La4RuZn2 (C2/m)

The starting structure is a calculated one from the Alexandria database (agm006045110).

How was it computed?
The geometry is from r2SCAN (our DFT code, 500 eV cutoff) under symmetry constraints. Single-point runs followed with the hybrid HSE06 (our DFT code). Values from PBEsol (our DFT code) and the machine-learned potential PET-OMAD-S follow a separate relaxation.

Computing times, on virtual CPUs of a shared AMD EPYC server
Method | k-points | One run
r2SCAN (our DFT code) | 9×9×7 | 96 s on 2 CPUs
r2SCAN (VASP) | 9×9×7 | not given
PBEsol (our DFT code) | 9×9×7 | 89 s on 1 CPU
v2-sregTM (VASP) | 9×9×7 | not given
r2SCAN+rVV10 (our DFT code) | 9×9×7 | 1.7 min on 1 CPU
HSE06 (our DFT code) | 9×9×7 | 68 s on 12 CPUs
HSEsol (our DFT code) | 9×9×7 | 75 s on 12 CPUs
PET-OMAD-S | n/a | under 1 s on 1 CPU
One run is the wall time to compute the 7-atom cell from scratch, at fixed geometry with those k-points, plus any analysis of its bands, orbitals and charges, which differs between methods.

HSE06 tends to make a metal's bands too wide and its moments too large, so a GGA is often nearer to measurement. The density of states is a broadened average over interpolated bands, and can be 20% or more from the value at the Fermi level itself.

Where are the atoms?
The crystal is monoclinic (C2/m). Its primitive cell in POSCAR format:
La4RuZn2
1.0
5.9092 -2.6381 -0.6482
5.9092 2.6381 -0.6482
-5.8877 0 6.481
Zn Ru La
2 1 4
Direct
0.343 0.343 0.3435
0.657 0.657 0.6565
0 0 0
0.1095 0.1095 0.4093
0.8905 0.8905 0.5907
0.3609 0.3609 0.0054
0.6391 0.6391 0.9946

What is known of its stability?
At 0 K, PBEsol finds no imaginary vibration at the zone centre.

What does the calculation predict?
Property | Method and value
Formation energy (eV/atom) | r2SCAN gives −0.289, PBEsol gives −0.234, PET-OMAD-S gives −0.353
Volume per atom (Å³) | r2SCAN gives 25.99, PBEsol gives 24.73, PET-OMAD-S gives 24.59
Bulk modulus (GPa) | PBEsol gives 54, PET-OMAD-S gives 54
Density of states at E_F (states/eV per atom) | r2SCAN gives 0.84, HSE06 gives 0.67, PBEsol gives 0.93
Shear modulus (GPa) | PBEsol gives 17, PET-OMAD-S gives 14
Debye temperature from elasticity (K) | PBEsol gives 170, PET-OMAD-S gives 154

It has no band gap in r2SCAN. It has none in HSE06 or HSEsol either.